Relaxed structures: TaMo15Ga8C8

A second Ta atom was put on Mo sites at different distances from the first, in Ta-doped Mo2GaC. All runs used one cell of 32 atoms, in which the atoms and the lattice relaxed.

TaMo15Ga8C8 (P3m1), relaxed in r2SCAN:
{"group": "P3m1", "cell": {"a": 6.132, "c": 13.072}, "sites": [["C", "1b", "1/3", "2/3", 0.0021], ["C", "1b", "1/3", "2/3", 0.4981], ["C", "3d", 0.3305, 0.1652, 0.9998], ["C", "3d", 0.3311, 0.1655, 0.4988], ["Ga", "1a", 0, 0, 0.2498], ["Ga", "1c", "2/3", "1/3", 0.7502], ["Ga", "3d", 0.1722, 0.3443, 0.7517], ["Ga", "3d", 0.5023, 0.0046, 0.2497], ["Mo", "1a", 0, 0, 0.9082], ["Mo", "1c", "2/3", "1/3", 0.0874], ["Mo", "1c", "2/3", "1/3", 0.4139], ["Mo", "3d", 0.0014, 0.5007, 0.913], ["Mo", "3d", 0.0021, 0.5011, 0.5879], ["Mo", "3d", 0.1657, 0.3313, 0.0895], ["Mo", "3d", 0.1668, 0.3337, 0.409], ["Ta", "1a", 0, 0, 0.592]]}

TaMo15Ga8C8 (P3m1), relaxed in PBEsol:
{"group": "P3m1", "cell": {"a": 6.084, "c": 13.057}, "sites": [["C", "1b", "1/3", "2/3", 0.0018], ["C", "1b", "1/3", "2/3", 0.4983], ["C", "3d", 0.3307, 0.1653, 0.9999], ["C", "3d", 0.3319, 0.166, 0.4987], ["Ga", "1a", 0, 0, 0.2498], ["Ga", "1c", "2/3", "1/3", 0.7502], ["Ga", "3d", 0.1717, 0.3434, 0.7518], ["Ga", "3d", 0.5016, 0.0033, 0.2496], ["Mo", "1a", 0, 0, 0.9087], ["Mo", "1c", "2/3", "1/3", 0.0876], ["Mo", "1c", "2/3", "1/3", 0.4131], ["Mo", "3d", 0.001, 0.5005, 0.9129], ["Mo", "3d", 0.0018, 0.5009, 0.5879], ["Mo", "3d", 0.1658, 0.3316, 0.0893], ["Mo", "3d", 0.1668, 0.3337, 0.4094], ["Ta", "1a", 0, 0, 0.592]]}

TaMo7Ga4C4 (C2/m), close pair, relaxed in r2SCAN:
{"group": "C2/m", "cell": {"a": 10.623, "b": 6.143, "c": 13.099, "beta": 90.04}, "sites": [["C", "4g", 0, 0.2458, 0], ["C", "4h", 0, 0.2461, 0.5], ["C", "4i", 0.2486, 0, 0.9978], ["C", "4i", 0.2487, 0, 0.5006], ["Ga", "4i", 0.081, 0.5, 0.2492], ["Ga", "4i", 0.0889, 0, 0.2478], ["Ga", "8j", 0.1675, 0.2617, 0.7524], ["Mo", "4i", 0.0826, 0, 0.9076], ["Mo", "4i", 0.0837, 0.5, 0.5852], ["Mo", "4i", 0.0839, 0.5, 0.9144], ["Mo", "8j", 0.1667, 0.2476, 0.0877], ["Mo", "8j", 0.1674, 0.2486, 0.4094], ["Ta", "4i", 0.0833, 0, 0.5938]]}

TaMo7Ga4C4 (C2/m), close pair, relaxed in PBEsol:
{"group": "C2/m", "cell": {"a": 10.542, "b": 6.096, "c": 13.083, "beta": 90.02}, "sites": [["C", "4g", 0, 0.2539, 0], ["C", "4h", 0, 0.2524, 0.5], ["C", "4i", 0.2488, 0.5, 0.9981], ["C", "4i", 0.2493, 0.5, 0.5004], ["Ga", "4i", 0.0819, 0, 0.2491], ["Ga", "4i", 0.0885, 0.5, 0.2478], ["Ga", "8j", 0.1679, 0.24, 0.7525], ["Mo", "4i", 0.0827, 0.5, 0.9082], ["Mo", "4i", 0.0837, 0, 0.914], ["Mo", "4i", 0.0837, 0, 0.586], ["Mo", "8j", 0.1666, 0.252, 0.0876], ["Mo", "8j", 0.1672, 0.2514, 0.4098], ["Ta", "4i", 0.0833, 0.5, 0.5936]]}

TaMo7Ga4C4 (P-6m2), middle pair, relaxed in r2SCAN:
{"group": "P-6m2", "cell": {"a": 6.152, "c": 13.041}, "sites": [["C", "2h", "1/3", "2/3", 0.2464], ["C", "6n", 0.3292, 0.1646, 0.2486], ["Ga", "1a", 0, 0, 0], ["Ga", "1f", "2/3", "1/3", 0.5], ["Ga", "3j", 0.505, 0.0099, 0], ["Ga", "3k", 0.1748, 0.3495, 0.5], ["Mo", "2i", "2/3", "1/3", 0.1649], ["Mo", "6n", 0.0031, 0.5015, 0.3364], ["Mo", "6n", 0.1666, 0.3332, 0.1579], ["Ta", "2g", 0, 0, 0.3429]]}

TaMo7Ga4C4 (P-6m2), middle pair, relaxed in PBEsol:
{"group": "P-6m2", "cell": {"a": 6.102, "c": 13.039}, "sites": [["C", "2h", "1/3", "2/3", 0.2469], ["C", "6n", 0.3304, 0.1652, 0.2485], ["Ga", "1a", 0, 0, 0], ["Ga", "1f", "2/3", "1/3", 0.5], ["Ga", "3j", 0.503, 0.006, 0], ["Ga", "3k", 0.1742, 0.3485, 0.5], ["Mo", "2i", "2/3", "1/3", 0.1637], ["Mo", "6n", 0.0025, 0.5012, 0.3366], ["Mo", "6n", 0.1665, 0.333, 0.1587], ["Ta", "2g", 0, 0, 0.3429]]}

TaMo7Ga4C4 (Aem2), far pair, relaxed in r2SCAN:
{"group": "Aem2", "cell": {"a": 13.044, "b": 6.151, "c": 10.658}, "sites": [["C", "4c", 0.2519, 0.25, 0.7515], ["C", "4c", 0.2527, 0.25, 0.2515], ["C", "8d", 0.251, 0.0003, 0.9986], ["Ga", "4a", 0, 0, 0.3263], ["Ga", "4b", 0.5, 0, 0.1645], ["Ga", "4c", 0.0018, 0.25, 0.0892], ["Ga", "4c", 0.5, 0.25, 0.4193], ["Mo", "4c", 0.1588, 0.25, 0.9151], ["Mo", "4c", 0.3366, 0.25, 0.0825], ["Mo", "4c", 0.3397, 0.25, 0.584], ["Mo", "8d", 0.1642, 0.0007, 0.6672], ["Mo", "8d", 0.3417, 0.001, 0.834], ["Ta", "4c", 0.1592, 0.25, 0.4167]]}

TaMo7Ga4C4 (Aem2), far pair, relaxed in PBEsol:
{"group": "Aem2", "cell": {"a": 13.034, "b": 6.102, "c": 10.573}, "sites": [["C", "4c", 0.2517, 0.25, 0.7513], ["C", "4c", 0.2527, 0.25, 0.251], ["C", "8d", 0.2512, 0.0008, 0.999], ["Ga", "4a", 0, 0, 0.3269], ["Ga", "4b", 0.5, 0, 0.1653], ["Ga", "4c", 0.0018, 0.25, 0.0885], ["Ga", "4c", 0.4999, 0.25, 0.4185], ["Mo", "4c", 0.1593, 0.25, 0.9154], ["Mo", "4c", 0.3374, 0.25, 0.0826], ["Mo", "4c", 0.3397, 0.25, 0.5839], ["Mo", "8d", 0.1639, 0.0006, 0.6671], ["Mo", "8d", 0.3411, 0.0009, 0.8339], ["Ta", "4c", 0.1593, 0.25, 0.4168]]}
